Relaxed structures from a DFT study of interstitial Fe in AlP (F-43m)

They can include metastable forms and reference structures, such as a clean host or a free molecule. Learned potentials proposed many of the starting structures, and made any amorphous part.

A periodic cell (Al27FeP27, charge +2), relaxed in r2SCAN with forces of up to 0.11 eV/Å left:
55
Lattice="-8.2175 0 8.2175 0 8.2175 8.2175 -8.2175 8.2175 0" pbc="T T T"
Al -2.714 2.703 0.009
Al -8.207 8.211 0.013
Al -10.926 8.194 2.732
Al -5.489 8.21 2.732
Al -8.204 10.919 2.738
Al -5.463 2.73 2.757
Al -2.734 5.456 2.756
P -4.097 4.095 4.122
P -6.835 6.828 4.121
P -9.579 9.569 4.133
Al -5.463 5.455 5.486
Al -13.705 8.194 5.511
Al -8.202 8.197 5.469
Al -2.71 8.209 5.51
Al -10.951 10.945 5.487
Al -8.197 13.698 5.513
Al -10.862 5.547 5.576
Al -5.55 10.854 5.576
P -6.837 4.096 6.859
P -4.098 6.828 6.857
P -9.537 6.868 6.901
P -6.87 9.532 6.898
P -12.305 9.568 6.858
P -9.577 12.307 6.861
Al -8.206 5.432 8.231
Al -10.969 8.196 8.236
Al -5.441 8.196 8.229
Al -13.7 10.919 8.232
Al -8.206 10.959 8.232
Al -10.925 13.699 8.24
Al -5.491 13.701 8.219
P -9.577 4.096 9.602
P -12.317 6.829 9.603
P -6.873 6.867 9.563
P -9.539 9.532 9.566
P -15.061 9.573 9.594
P -4.107 9.572 9.604
P -6.837 12.31 9.602
P -9.568 15.064 9.589
P -12.308 12.304 9.678
Al -5.547 5.543 10.89
Al -10.862 10.854 10.886
Al -8.219 13.701 10.947
Al -8.208 8.195 10.996
P -9.58 6.828 12.339
P -6.834 9.572 12.33
P -12.316 9.654 12.338
P -14.976 12.304 12.347
Fe -12.312 12.329 12.343
P -9.658 12.307 12.333
P -12.312 14.977 12.342
Al -8.212 10.92 13.724
P -12.322 12.307 14.998
P -9.572 9.571 15.084
P -15.066 15.064 15.087

A periodic cell (Al27FeP27, charge +2, net moment 2 μB), relaxed in r2SCAN with forces of up to 0.11 eV/Å left:
55
Lattice="-8.2175 0 8.2175 0 8.2175 8.2175 -8.2175 8.2175 0" pbc="T T T"
Al -2.703 2.716 0.014
Al -8.204 8.208 0.012
Al -2.706 0.03 2.734
Al -5.486 8.179 2.739
Al -5.472 2.742 2.76
Al -2.723 5.449 2.759
P -4.096 4.095 4.123
P -6.856 6.812 4.121
P -9.556 9.594 4.131
Al -5.489 0.031 5.509
Al -5.474 5.447 5.483
Al -8.214 8.19 5.468
Al -2.709 8.18 5.503
Al -10.938 10.958 5.485
Al -10.904 5.575 5.557
Al -5.546 10.816 5.604
P -6.85 4.092 6.853
P -4.106 6.812 6.857
P -9.55 6.856 6.896
P -6.879 9.502 6.912
P -12.301 9.597 6.861
P -9.559 12.307 6.861
Al -8.207 5.434 8.23
Al -10.984 8.192 8.225
Al -5.428 8.191 8.239
Al -13.707 10.933 8.229
Al -8.209 10.943 8.233
Al -10.92 13.699 8.231
Al -5.495 13.696 8.228
P -9.562 4.092 9.61
P -12.311 6.812 9.601
P -6.865 6.856 9.566
P -9.539 9.504 9.557
P -15.047 9.56 9.596
P -4.111 9.597 9.6
P -12.303 12.297 9.641
P -6.855 12.306 9.601
P -9.585 15.079 9.593
Al -5.504 5.574 10.904
Al -10.87 10.825 10.862
Al -8.24 13.702 10.94
Al -8.2 8.19 10.996
Al -16.391 10.931 10.955
P -9.558 6.809 12.341
P -12.317 9.588 12.341
P -6.858 9.595 12.329
Fe -12.316 12.327 12.344
P -9.677 12.294 12.319
P -12.315 15.089 12.341
P -14.95 12.289 12.361
Al -8.238 10.934 13.724
Al -16.389 13.697 13.737
P -12.329 12.294 15.034
P -9.581 9.559 15.081
P -15.046 15.075 15.082

A periodic cell (Al27FeP27, charge +2, net moment 4 μB), relaxed in r2SCAN:
55
Lattice="-8.2175 0 8.2175 0 8.2175 8.2175 -8.2175 8.2175 0" pbc="T T T"
Al -5.497 5.494 0.004
Al -2.718 0.02 2.723
Al -5.474 2.748 2.746
Al -2.742 5.47 2.747
Al -5.497 8.203 2.725
Al -8.213 10.932 2.725
P -4.109 4.112 4.11
P -6.85 6.839 4.115
P -9.586 9.599 4.119
Al -8.222 8.211 5.448
Al -5.499 0.02 5.501
Al -2.744 2.749 5.475
Al -5.475 5.469 5.475
Al -2.719 8.204 5.499
Al -8.213 13.712 5.501
Al -10.878 5.599 5.565
Al -5.582 10.833 5.587
P -6.848 4.108 6.844
P -4.114 6.84 6.847
P -12.319 9.598 6.849
P -9.588 12.327 6.845
P -9.537 6.887 6.901
P -6.9 9.528 6.906
Al -8.216 5.436 8.222
Al -10.99 8.211 8.215
Al -5.443 8.21 8.225
Al -13.715 10.933 8.217
Al -2.72 10.934 8.22
Al -8.217 10.989 8.22
Al -10.937 13.712 8.217
Al -8.216 16.428 8.221
P -6.894 6.886 9.542
P -9.534 9.529 9.536
P -9.588 4.108 9.595
P -12.321 6.841 9.591
P -15.066 9.577 9.586
P -4.116 9.599 9.59
P -12.319 12.318 9.632
P -6.847 12.326 9.594
P -9.59 15.075 9.589
Al -10.858 10.835 10.848
Al -5.553 5.59 10.879
Al -8.223 13.712 10.939
Al -8.212 8.21 10.992
P -9.585 6.839 12.325
P -12.326 9.622 12.329
P -6.85 9.6 12.321
P -15.014 12.318 12.338
Fe -12.329 12.328 12.328
P -9.644 12.32 12.32
P -12.325 15.065 12.33
Al -8.225 10.933 13.715
P -12.333 12.32 15.02
P -9.584 9.576 15.074
P -15.063 15.074 15.069

A periodic cell (Al27FeP27, charge +4, net moment 2 μB), relaxed in r2SCAN:
55
Lattice="-8.2175 0 8.2175 0 8.2175 8.2175 -8.2175 8.2175 0" pbc="T T T"
Al -0.067 0.065 0.058
Al -2.69 2.708 0.051
Al -5.472 5.481 0.124
Al -2.682 0.068 2.67
Al -0.05 2.701 2.687
Al -5.474 2.747 2.758
Al -8.196 5.479 2.761
Al -2.754 5.472 2.759
Al -5.479 8.201 2.761
P -4.112 4.102 4.114
P -6.838 6.834 4.118
P -9.58 9.582 4.141
Al -5.474 0.116 5.482
Al -8.202 2.748 5.484
Al -2.758 2.75 5.474
Al -10.836 5.48 5.486
Al -5.474 5.475 5.483
Al -0.146 5.481 5.479
Al -8.195 8.201 5.478
Al -2.756 8.206 5.486
Al -5.476 10.839 5.482
P -6.843 4.101 6.845
P -4.112 6.838 6.847
P -9.573 6.858 6.866
P -12.303 9.586 6.872
P -6.86 9.57 6.864
P -9.601 12.298 6.872
Al -5.485 2.748 8.199
Al -8.201 5.471 8.202
Al -2.756 5.482 8.201
Al -10.941 8.222 8.234
Al -5.472 8.207 8.203
Al -8.218 10.949 8.229
P -9.584 4.131 9.592
P -12.307 6.858 9.602
P -6.869 6.864 9.57
P -15.037 9.58 9.595
P -9.586 9.588 9.59
P -4.131 9.588 9.584
P -12.306 12.298 9.574
P -6.856 12.304 9.602
P -9.582 15.028 9.595
Al -5.479 5.482 10.81
Al -8.229 8.226 10.947
Al -10.948 10.95 10.958
P -9.605 6.864 12.308
P -12.311 9.569 12.314
P -6.863 9.583 12.313
P -9.574 12.305 12.317
P -12.332 15.022 12.33
P -15.032 12.352 12.364
Fe -13.693 13.737 13.702
P -9.592 9.587 15.045
P -12.351 12.32 15.041
P -15.064 15.023 15.062

A periodic cell (Al27FeP27, charge +4, net moment 4 μB), relaxed in r2SCAN:
55
Lattice="-8.2175 0 8.2175 0 8.2175 8.2175 -8.2175 8.2175 0" pbc="T T T"
Al -0.058 0.061 0.061
Al -2.685 2.691 0.055
Al -5.482 5.48 0.141
Al -2.68 0.062 2.683
Al -0.053 2.692 2.688
Al -5.471 2.752 2.754
Al -8.202 5.484 2.756
Al -2.754 5.475 2.758
Al -5.483 8.203 2.758
P -4.11 4.098 4.115
P -6.841 6.832 4.116
P -9.581 9.58 4.137
Al -5.478 0.145 5.479
Al -8.205 2.752 5.485
Al -2.749 2.752 5.478
Al -10.819 5.48 5.477
Al -5.476 5.476 5.481
Al -0.138 5.482 5.484
Al -8.199 8.203 5.476
Al -2.755 8.203 5.487
Al -5.477 10.829 5.481
P -6.843 4.098 6.847
P -4.112 6.83 6.846
P -9.572 6.859 6.87
P -12.302 9.594 6.872
P -6.861 9.568 6.865
P -9.6 12.3 6.869
Al -5.481 2.751 8.208
Al -8.2 5.474 8.203
Al -2.751 5.483 8.206
Al -10.944 8.229 8.233
Al -5.469 8.204 8.202
Al -8.221 10.951 8.226
P -9.587 4.128 9.589
P -12.306 6.859 9.603
P -6.867 6.862 9.573
P -15.04 9.58 9.594
P -9.588 9.59 9.588
P -4.131 9.581 9.585
P -12.308 12.3 9.574
P -6.865 12.3 9.605
P -9.586 15.032 9.59
Al -5.474 5.482 10.819
Al -8.23 8.231 10.944
Al -10.951 10.951 10.954
P -9.601 6.862 12.307
P -12.311 9.567 12.313
P -6.871 9.595 12.304
P -15.045 12.336 12.349
P -9.572 12.301 12.31
P -12.342 15.04 12.346
Fe -13.696 13.701 13.698
P -9.59 9.58 15.043
P -12.344 12.336 15.049
P -15.047 15.04 15.051

A periodic cell (Al27FeP27, net moment 2 μB), relaxed in r2SCAN with forces of up to 0.19 eV/Å left:
55
Lattice="-8.2175 0 8.2175 0 8.2175 8.2175 -8.2175 8.2175 0" pbc="T T T"
Al -0.029 0.043 0.031
Al -2.729 0.039 2.72
Al -2.745 5.479 2.747
Al -5.487 8.205 2.737
P -4.11 4.104 4.111
P -6.849 6.837 4.108
P -9.575 9.601 4.113
Al -10.942 5.501 5.443
Al -5.479 5.468 5.483
Al -8.222 8.203 5.473
Al -2.732 8.202 5.49
Al -10.959 10.949 5.486
Al -5.484 10.875 5.472
Al -8.214 13.716 5.516
P -9.59 6.843 6.85
P -12.332 9.569 6.844
P -6.848 4.102 6.854
P -4.105 6.836 6.854
P -6.859 9.561 6.861
P -9.577 12.317 6.85
Al -10.967 2.768 8.217
Al -8.21 5.48 8.219
Al -10.962 8.208 8.217
Al -5.471 8.201 8.224
Al -13.691 10.948 8.219
Al -8.219 10.944 8.224
Al -10.949 13.684 8.223
Al -5.519 13.721 8.226
P -9.592 4.125 9.585
P -12.332 6.843 9.585
P -6.841 6.843 9.598
P -15.067 9.609 9.61
P -9.584 9.57 9.59
P -4.116 9.608 9.57
P -12.32 12.316 9.594
P -6.853 12.32 9.586
P -9.593 15.067 9.594
Al -8.226 2.766 10.959
Al -8.211 8.206 10.968
Al -10.951 10.942 10.954
Al -5.485 10.95 10.964
Al -13.664 13.707 10.956
Al -8.224 13.688 10.957
P -9.58 6.84 12.335
P -12.313 9.56 12.318
P -6.841 9.57 12.338
P -15.038 12.319 12.343
P -9.591 12.313 12.327
P -12.287 15.101 12.289
Al -8.214 10.947 13.698
Fe -13.712 13.729 13.698
Al -13.7 16.402 13.705
P -12.365 12.337 15.031
P -9.609 9.61 15.069
P -15.117 15.115 15.118

A periodic cell (Al27FeP27, charge -2), relaxed in r2SCAN:
55
Lattice="-8.2175 0 8.2175 0 8.2175 8.2175 -8.2175 8.2175 0" pbc="T T T"
P -4.092 4.093 4.095
P -6.837 6.842 4.098
P -9.575 9.566 4.096
Al -5.465 5.464 5.47
Al -8.205 8.212 5.486
Al -10.935 10.932 5.475
P -6.841 4.096 6.843
P -9.587 6.827 6.827
P -4.096 6.844 6.841
P -12.32 9.566 6.835
P -6.821 9.602 6.825
P -9.562 12.32 6.835
Al -8.218 5.469 8.222
Al -10.947 8.195 8.204
Al -5.48 8.215 8.213
Al -13.678 10.936 8.219
Al -8.198 10.943 8.204
Al -10.945 13.669 8.213
P -9.575 4.071 9.58
P -12.324 6.829 9.566
P -6.826 6.829 9.59
P -15.057 9.565 9.575
P -9.574 9.572 9.577
P -4.086 9.566 9.581
P -12.323 12.324 9.596
P -6.828 12.32 9.565
P -9.573 15.041 9.578
Al -10.932 5.469 10.937
Al -13.668 8.212 10.946
Al -5.471 10.93 10.938
Al -8.207 13.667 10.947
Al -8.2 8.196 10.952
Al -16.403 10.942 10.967
Al -10.948 10.944 10.951
Al -13.678 13.679 11.014
Al -10.951 16.392 10.96
P -9.564 6.83 12.328
P -12.33 9.605 12.33
P -6.831 9.565 12.325
P -15.095 12.329 12.285
P -9.595 12.325 12.325
P -12.312 15.099 12.301
Al -10.945 8.216 13.672
Al -8.217 10.937 13.68
Al -13.685 11.039 13.683
Fe -13.675 13.63 13.692
Al -16.367 13.679 13.697
Al -11.013 13.683 13.679
Al -13.683 16.377 13.69
P -9.572 9.567 15.06
P -12.287 12.323 15.087
P -15.062 15.088 15.064
Al -10.963 10.947 16.404
Al -13.688 13.677 16.366
Al -16.41 16.392 16.413

A periodic cell (Al27FeP27, charge -1, net moment 1 μB), relaxed in r2SCAN:
55
Lattice="-8.2175 0 8.2175 0 8.2175 8.2175 -8.2175 8.2175 0" pbc="T T T"
Al -0.027 0.025 0.005
Al -2.732 5.475 2.749
Al -5.476 8.21 2.734
Al -8.215 10.962 2.751
P -4.108 4.106 4.117
P -6.847 6.846 4.112
P -9.592 9.588 4.109
Al -10.969 5.521 5.48
Al -5.479 5.473 5.489
Al -8.226 8.213 5.479
Al -5.505 10.93 5.479
Al -10.951 10.95 5.493
P -12.327 9.576 6.849
P -9.574 12.331 6.849
P -6.85 4.102 6.858
P -4.105 6.848 6.854
P -9.585 6.854 6.861
P -6.866 9.581 6.859
Al -8.224 5.473 8.227
Al -10.96 8.213 8.224
Al -5.486 8.213 8.223
Al -13.687 10.946 8.227
Al -8.217 10.961 8.226
Al -2.771 10.971 8.203
Al -10.945 13.69 8.226
P -9.6 4.1 9.587
P -12.326 6.834 9.586
P -6.856 6.848 9.591
P -15.07 9.591 9.596
P -9.583 9.585 9.598
P -4.123 9.599 9.585
P -12.316 12.324 9.595
P -6.837 12.331 9.586
P -9.588 15.073 9.595
Al -2.748 8.225 10.949
Al -5.476 5.48 10.955
Al -8.213 8.208 10.972
Al -5.489 10.947 10.972
Al -10.948 10.955 10.965
Al -8.219 13.69 10.955
P -9.565 6.827 12.344
P -12.325 9.582 12.323
P -15.053 12.31 12.294
P -9.592 12.34 12.337
P -12.304 15.085 12.274
P -6.832 9.559 12.352
Al -10.951 8.208 13.69
Al -8.216 10.951 13.688
Al -16.381 13.682 13.714
Fe -13.708 13.725 13.701
Al -13.676 16.365 13.719
P -12.337 12.324 15.016
P -9.61 9.61 15.058
P -15.115 15.108 15.116
Al -13.716 13.723 16.407

A periodic cell (Al27FeP27, charge +1, net moment 3 μB), relaxed in r2SCAN with forces of up to 0.10 eV/Å left:
55
Lattice="-8.2175 0 8.2175 0 8.2175 8.2175 -8.2175 8.2175 0" pbc="T T T"
Al -2.723 2.713 0.023
Al -5.484 5.476 0.021
Al -8.209 8.204 0.02
Al -10.94 8.202 2.747
Al -5.476 8.216 2.745
Al -8.218 10.931 2.748
Al -5.467 2.725 2.757
Al -2.733 5.464 2.758
P -4.098 4.095 4.124
P -6.832 6.832 4.118
P -9.582 9.572 4.129
Al -5.465 5.462 5.489
Al -13.698 8.201 5.503
Al -8.205 8.195 5.466
Al -2.72 8.219 5.501
Al -10.951 10.94 5.493
Al -8.215 13.694 5.508
Al -10.898 5.524 5.565
Al -5.546 10.9 5.569
P -6.834 4.093 6.857
P -9.542 6.85 6.883
P -4.093 6.833 6.855
P -6.855 9.532 6.879
P -12.315 9.571 6.864
P -9.579 12.307 6.864
Al -8.206 5.432 8.23
Al -10.966 8.184 8.22
Al -5.439 8.196 8.229
Al -13.693 10.93 8.237
Al -8.192 10.953 8.218
Al -10.935 13.687 8.237
P -9.517 9.508 9.543
P -9.582 4.099 9.606
P -12.317 6.838 9.607
P -6.859 6.852 9.562
P -15.064 9.578 9.602
P -4.103 9.573 9.606
P -12.301 12.3 9.637
P -6.84 12.308 9.603
P -9.578 15.057 9.602
Al -5.542 5.526 10.922
Al -10.833 10.839 10.858
Al -8.193 8.184 10.993
Al -8.213 13.686 10.96
P -9.584 6.839 12.342
P -12.304 9.63 12.327
P -6.839 9.575 12.337
P -15.054 12.316 12.343
Fe -12.297 12.314 12.32
P -9.613 12.299 12.325
P -12.317 15.038 12.34
Al -8.214 10.93 13.717
P -9.575 9.577 15.09
P -12.321 12.314 15.076
P -15.062 15.058 15.086

A periodic cell (Al27FeP27, charge +3, net moment 1 μB), relaxed in r2SCAN:
55
Lattice="-8.2175 0 8.2175 0 8.2175 8.2175 -8.2175 8.2175 0" pbc="T T T"
Al -2.711 2.735 0.04
Al -0.06 0.071 0.053
Al -5.486 5.489 0.116
Al -2.689 0.07 2.683
Al -0.038 2.723 2.7
Al -5.471 2.74 2.759
Al -8.199 5.478 2.754
Al -2.75 5.471 2.759
Al -5.478 8.2 2.755
P -4.109 4.099 4.117
P -6.84 6.835 4.115
P -9.576 9.585 4.133
Al -5.486 0.072 5.479
Al -8.203 2.739 5.487
Al -2.753 2.74 5.477
Al -10.837 5.478 5.474
Al -5.476 5.47 5.481
Al -0.118 5.492 5.49
Al -8.199 8.2 5.477
Al -2.754 8.206 5.489
Al -5.471 10.856 5.484
P -6.844 4.1 6.845
P -4.113 6.837 6.846
P -9.573 6.856 6.863
P -12.317 9.571 6.858
P -6.856 9.571 6.858
P -9.599 12.3 6.862
Al -5.482 2.742 8.203
Al -8.204 5.47 8.204
Al -2.752 5.48 8.204
Al -10.945 8.218 8.228
Al -5.473 8.205 8.204
Al -8.217 10.947 8.223
P -9.584 4.131 9.592
P -12.305 6.855 9.603
P -6.868 6.862 9.571
P -15.043 9.586 9.597
P -9.587 9.588 9.587
P -4.127 9.59 9.579
P -12.312 12.302 9.574
P -6.856 12.297 9.604
P -9.587 15.037 9.591
Al -5.471 5.494 10.835
Al -8.23 8.221 10.949
Al -10.952 10.947 10.957
P -9.602 6.861 12.315
P -12.314 9.569 12.317
P -6.86 9.575 12.318
P -9.566 12.298 12.313
P -12.307 15.018 12.324
P -15.031 12.344 12.362
Fe -13.705 13.75 13.687
P -12.35 12.34 15.038
P -9.601 9.593 15.053
P -15.071 15.023 15.095

A periodic cell (Al27FeP27, charge +2, net moment 4 μB), relaxed in r2SCAN with forces of up to 0.11 eV/Å left:
55
Lattice="-8.2175 0 8.2175 0 8.2175 8.2175 -8.2175 8.2175 0" pbc="T T T"
Al -5.484 5.46 0.024
Al -8.214 8.192 0.022
Al -8.208 5.463 2.747
Al -2.838 5.483 2.745
Al -10.936 8.195 2.744
Al -8.208 10.836 2.747
Al -5.485 8.194 2.754
P -4.108 4.085 4.126
P -6.843 6.831 4.116
P -9.591 9.565 4.13
Al -10.934 5.46 5.475
Al -5.482 5.465 5.475
Al -13.679 8.214 5.494
Al -8.203 8.195 5.474
Al -2.783 8.254 5.533
Al -10.951 10.939 5.49
Al -5.43 10.926 5.525
Al -8.212 13.696 5.601
P -6.831 4.087 6.849
P -9.599 6.861 6.843
P -6.855 9.582 6.849
P -4.102 6.813 6.858
P -12.322 9.589 6.855
P -9.588 12.298 6.868
Al -8.214 5.481 8.12
Al -10.961 8.219 8.216
Al -5.425 8.256 8.174
Al -13.686 10.941 8.226
Al -8.201 10.95 8.238
Al -2.773 10.917 8.183
Al -10.934 13.683 8.238
P -9.567 4.095 9.609
P -6.821 6.819 9.593
P -12.333 6.86 9.577
P -15.045 9.563 9.582
P -9.594 9.583 9.581
P -4.097 9.578 9.611
P -12.305 12.302 9.585
P -6.84 12.312 9.603
P -9.577 15.051 9.6
Fe -8.217 5.484 10.964
Al -8.211 8.295 10.96
Al -5.479 10.948 10.964
Al -10.937 10.953 10.972
Al -13.578 13.692 10.966
P -12.324 9.581 12.317
P -6.831 9.581 12.348
P -15.074 12.319 12.324
P -9.572 12.316 12.332
P -9.583 6.823 12.353
P -12.303 15.071 12.353
Al -8.214 10.951 13.697
P -9.563 9.576 15.078
P -12.317 12.345 15.078
P -15.037 15.075 15.088

A periodic cell (Al27FeP27, charge +2, net moment 2 μB), relaxed in r2SCAN:
55
Lattice="-8.2175 0 8.2175 0 8.2175 8.2175 -8.2175 8.2175 0" pbc="T T T"
Al -5.479 5.462 0.024
Al -8.212 8.189 0.022
Al -5.471 2.731 2.744
Al -8.207 5.461 2.747
Al -2.818 5.463 2.741
Al -8.22 10.847 2.746
Al -5.487 8.192 2.751
P -4.108 4.082 4.132
P -6.846 6.83 4.117
P -9.592 9.558 4.132
Al -8.211 2.741 5.484
Al -10.936 5.464 5.482
Al -5.484 5.469 5.481
Al -13.674 8.212 5.495
Al -8.21 8.189 5.481
Al -2.78 8.265 5.514
Al -10.951 10.934 5.492
Al -5.449 10.94 5.506
Al -8.224 13.699 5.6
P -6.859 9.586 6.838
P -6.834 4.089 6.862
P -9.592 6.845 6.859
P -4.096 6.816 6.853
P -12.319 9.583 6.862
P -9.59 12.291 6.873
Al -8.208 5.482 8.17
Al -10.956 8.212 8.22
Al -5.436 8.27 8.171
Al -13.685 10.941 8.229
Al -2.764 10.925 8.177
Al -8.201 10.95 8.24
Al -10.936 13.683 8.238
P -9.581 4.07 9.607
P -12.326 6.85 9.585
P -6.813 6.843 9.589
P -15.05 9.563 9.585
P -9.595 9.583 9.585
P -4.091 9.577 9.602
P -12.306 12.302 9.587
P -6.836 12.31 9.603
P -9.577 15.047 9.601
Al -13.595 13.706 10.949
Fe -8.217 5.492 10.962
Al -8.199 8.304 10.955
Al -10.939 10.958 10.974
Al -10.94 16.412 10.96
P -9.564 6.817 12.345
P -12.332 9.581 12.31
P -15.085 12.331 12.312
P -9.573 12.317 12.336
P -12.305 15.064 12.35
P -6.824 9.584 12.352
P -9.558 9.566 15.07
P -12.324 12.337 15.069
P -15.035 15.069 15.087

A periodic cell (Al27FeP27, charge +1, net moment 3 μB), relaxed in r2SCAN:
55
Lattice="-8.2175 0 8.2175 0 8.2175 8.2175 -8.2175 8.2175 0" pbc="T T T"
Al -2.737 2.734 0.014
Al -5.437 2.755 2.696
Al -8.212 5.468 2.747
Al -10.945 8.201 2.742
Al -5.477 8.214 2.753
P -4.065 4.137 4.083
P -6.847 6.838 4.112
P -9.571 9.576 4.098
Fe -5.484 2.704 5.468
Al -5.468 5.501 5.481
Al -8.205 8.216 5.481
Al -2.739 8.21 5.486
Al -5.473 10.945 5.484
Al -10.879 10.976 5.454
Al -8.207 13.682 5.474
P -9.597 6.862 6.839
P -12.337 9.589 6.824
P -6.872 4.127 6.88
P -4.097 6.837 6.859
P -6.839 9.579 6.851
P -9.57 12.331 6.861
Al -8.241 5.529 8.244
Al -10.937 8.213 8.24
Al -5.469 8.213 8.216
Al -8.2 10.948 8.215
Al -10.948 13.688 8.225
Al -5.468 13.673 8.223
Al -8.219 16.417 8.227
Al -13.723 10.975 8.284
P -9.578 4.112 9.587
P -12.337 6.861 9.578
P -6.832 6.858 9.6
P -15.071 9.569 9.594
P -9.586 9.606 9.588
P -4.095 9.569 9.594
P -12.314 12.326 9.596
P -6.846 12.322 9.595
P -9.581 15.052 9.596
Al -10.921 5.53 10.924
Al -8.233 8.213 10.933
Al -10.963 10.946 10.972
Al -16.426 10.956 10.956
Al -13.698 13.677 10.961
P -9.569 6.86 12.337
P -12.323 9.577 12.336
P -15.058 12.315 12.331
P -9.592 12.327 12.326
P -12.309 15.038 12.316
P -6.836 9.572 12.357
Al -8.286 10.967 13.73
Al -10.958 13.678 13.709
Al -13.694 16.321 13.7
P -9.595 9.57 15.088
P -12.321 12.312 15.074
P -15.072 15.038 15.088

A periodic cell (Al27FeP27, net moment 2 μB), relaxed in r2SCAN with forces of up to 0.27 eV/Å left:
55
Lattice="-8.2175 0 8.2175 0 8.2175 8.2175 -8.2175 8.2175 0" pbc="T T T"
Al -0.011 2.713 2.715
Al -2.773 5.441 2.692
Al -5.477 8.184 2.716
P -4.117 4.083 4.089
P -6.841 6.825 4.093
P -9.585 9.558 4.09
Al -2.74 2.711 5.452
Al -5.477 5.451 5.463
Al -8.22 8.184 5.465
Al -2.767 8.223 5.484
Al -5.498 10.936 5.462
Al -8.206 13.651 5.469
P -6.841 4.084 6.837
P -9.591 6.82 6.84
P -4.109 6.824 6.829
P -12.324 9.566 6.83
P -6.85 9.557 6.829
P -9.593 12.306 6.82
Al -8.215 5.451 8.2
Al -10.956 8.189 8.209
Al -5.476 8.19 8.198
Al -13.692 10.927 8.205
Al -8.213 10.942 8.18
Al -2.742 10.93 8.197
Al -5.505 13.65 8.171
Al -10.954 13.67 8.2
Al -8.219 16.408 8.197
P -12.372 6.802 9.529
P -9.572 9.599 9.541
P -9.595 4.09 9.561
P -6.844 6.823 9.565
P -15.071 9.565 9.568
P -4.106 9.56 9.566
P -12.323 12.303 9.57
P -6.854 12.3 9.566
P -9.583 15.04 9.57
Al -8.184 8.226 10.909
Al -10.953 10.928 10.943
Al -5.473 10.932 10.929
Al -13.694 13.669 10.939
Al -8.215 13.669 10.943
Al -10.955 16.405 10.939
Fe -10.843 8.084 11.039
P -9.564 6.826 12.325
P -12.354 9.594 12.315
P -6.838 9.575 12.305
P -15.075 12.302 12.3
P -9.583 12.294 12.311
P -12.325 15.039 12.31
Al -8.209 10.931 13.681
Al -10.955 13.665 13.679
Al -13.692 16.412 13.675
P -9.585 9.572 15.048
P -12.331 12.297 15.04
P -15.073 15.043 15.033

A periodic cell (Al27FeP27, net moment 2 μB), relaxed in r2SCAN:
55
Lattice="-8.2175 0 8.2175 0 8.2175 8.2175 -8.2175 8.2175 0" pbc="T T T"
Al -0.001 0.002 0.003
Al -2.738 5.474 2.742
Al -5.48 8.221 2.74
Al -8.206 10.953 2.748
P -4.108 4.107 4.111
P -6.847 6.843 4.108
P -9.588 9.587 4.113
Al -10.914 5.519 5.524
Al -5.479 5.473 5.481
Al -8.216 8.211 5.466
Al -2.738 8.221 5.482
Al -5.519 10.907 5.524
Al -10.955 10.953 5.483
P -6.846 4.103 6.848
P -4.105 6.843 6.849
P -12.326 9.586 6.848
P -9.568 6.863 6.87
P -6.863 9.565 6.867
P -9.584 12.325 6.85
Al -8.218 5.456 8.22
Al -10.973 8.211 8.221
Al -5.46 8.212 8.22
Al -13.69 10.953 8.228
Al -8.217 10.963 8.221
Al -2.744 10.954 8.211
Al -10.951 13.69 8.229
Al -5.483 13.692 8.21
P -9.589 4.103 9.593
P -12.33 6.843 9.591
P -6.868 6.865 9.568
P -15.066 9.589 9.587
P -9.572 9.565 9.575
P -4.108 9.587 9.593
P -12.325 12.333 9.606
P -6.849 12.326 9.589
P -9.585 15.071 9.586
Al -5.521 5.52 10.915
Al -10.916 10.909 10.917
Al -8.218 8.211 10.975
Al -5.48 10.953 10.959
Al -8.228 13.692 10.955
Al -10.956 16.422 10.962
P -9.587 6.844 12.333
P -12.327 9.601 12.327
P -6.847 9.586 12.329
P -15.044 12.331 12.331
P -9.607 12.333 12.324
Fe -12.334 12.358 12.328
P -12.326 15.049 12.327
Al -8.227 10.955 13.692
Al -16.422 13.69 13.702
Al -13.694 16.421 13.697
P -12.33 12.332 15.05
P -9.587 9.59 15.067
P -15.069 15.073 15.071
